Relaxed structures: Pt6GeSi2

In Pt6GeSi2 at 9 GPa, every Ge atom was replaced by Ti or Hf. Each began in the structure of Pt6GeSi2, and the atoms and the lattice relaxed at 9 GPa within its symmetry.

Pt6TiSi2 (P-6), at 9 GPa, relaxed in PBEsol (GPAW):
{"group": "P-6", "cell": {"a": 6.668, "c": 3.326}, "sites": [["Pt", "3j", 0.0035, 0.2735, 0], ["Pt", "3k", 0.0039, 0.6162, 0.5], ["Si", "1b", 0, 0, 0.5], ["Si", "1c", "1/3", "2/3", 0], ["Ti", "1e", "2/3", "1/3", 0]]}

Pt6HfSi2 (P-6), at 9 GPa, relaxed in PBEsol (GPAW):
{"group": "P-6", "cell": {"a": 6.759, "c": 3.365}, "sites": [["Hf", "1e", "2/3", "1/3", 0], ["Pt", "3j", 0.0082, 0.2665, 0], ["Pt", "3k", 0.0199, 0.6194, 0.5], ["Si", "1b", 0, 0, 0.5], ["Si", "1c", "1/3", "2/3", 0]]}
